Cubic LiLuNiSi from first principles

This crystal was modelled from LiScNiSi (F-43m) by replacing Sc by Lu.

How was it computed?
The geometry is from r2SCAN (our DFT code, 500 eV cutoff) under symmetry constraints. Single-point runs followed with TASK (VASP). Values from PBEsol (our DFT code) and the machine-learned potential MACE-MPA-0 follow a separate relaxation.

Computing times, on virtual CPUs of a shared AMD EPYC server
Method | k-points | One run
r2SCAN (our DFT code) | 9×9×9 | 21 s on 1 CPU
r2SCAN (GPAW) | 9×9×9 | not given
PBEsol (our DFT code) | 9×9×9 | 16 s on 1 CPU
SCAN (GPAW) | 9×9×9 | not given
TASK (VASP) | 9×9×9 | not given
HSE06 (our DFT code) | 9×9×9 | 79 s on 4 CPUs
B3LYP (our DFT code) | 4×4×4 | 32 s on 1 CPU
MACE-MPA-0 | n/a | under 1 s on 1 CPU
PBEsol+DMFT (w2dynamics) | 18×18×18 | not given
One run is the wall time to compute the 4-atom cell from scratch, at fixed geometry with those k-points, plus any analysis of its bands, orbitals and charges, which differs between methods. Semilocal runs correct the energies, forces and stresses of B3LYP (our DFT code) for a coarse k-mesh, and a single run's time leaves them out. DMFT's k-points and times are for primitive cells, which can have fewer atoms, and one run covers its bands and all the iterations of its loop.

The properties listed below are for a state with no moment on Ni. TASK is a meta-GGA for band gaps, whose exchange depends strongly on the kinetic energy density, with LDA correlation.

Where are the atoms?
Cubic, F-43m (No. 216), with a = 6.090 Å
Li 4a (0, 0, 0)
Si 4d (1/4, 1/4, 3/4)
Lu 4c (1/4, 1/4, 1/4)
Ni 4b (0, 0, 1/2)

What does the calculation predict?
Band gap (eV): r2SCAN gives 0.74, PBEsol gives 0.68, TASK gives 0.88
Formation energy (eV/atom): r2SCAN gives −0.578, PBEsol gives −0.597, MACE-MPA-0 gives −0.564
Volume per atom (Å³): r2SCAN gives 14.12, PBEsol gives 13.89, MACE-MPA-0 gives 14.53
Bulk modulus (GPa): r2SCAN gives 110, PBEsol gives 112, MACE-MPA-0 gives 120
Harmonic-mean electron mass (m_e): r2SCAN gives 0.619, PBEsol gives 0.674, TASK gives 0.602
Harmonic-mean hole mass (m_e): r2SCAN gives 0.32, PBEsol gives 0.35, TASK gives 0.29
Shear modulus (GPa): r2SCAN gives 63, PBEsol gives 64, MACE-MPA-0 gives 72
Debye temperature from elasticity (K): r2SCAN gives 386, PBEsol gives 387, MACE-MPA-0 gives 414
Highest TO phonon at Γ (cm⁻¹): PBEsol gives 425, MACE-MPA-0 gives 460

In r2SCAN the gap is indirect. The hybrid B3LYP in our DFT code disagrees on the band gap, giving 1.32 eV. Dynamical mean-field theory (PBEsol+DMFT in w2dynamics; U = 8.5 eV and J = 0.93 eV on Ni d; no 4f states) describes the paramagnet at 600 K. Such results depend on U and J, and a gap is typically 0.6 eV off. The paramagnet is an insulator, whose states are 39% Ni d just below the gap and 30% just above. It has a gap of about 0.6 eV and no large unscreened d moment.

What is known of its stability?
At 0 K, PBEsol finds no imaginary vibration at the zone centre.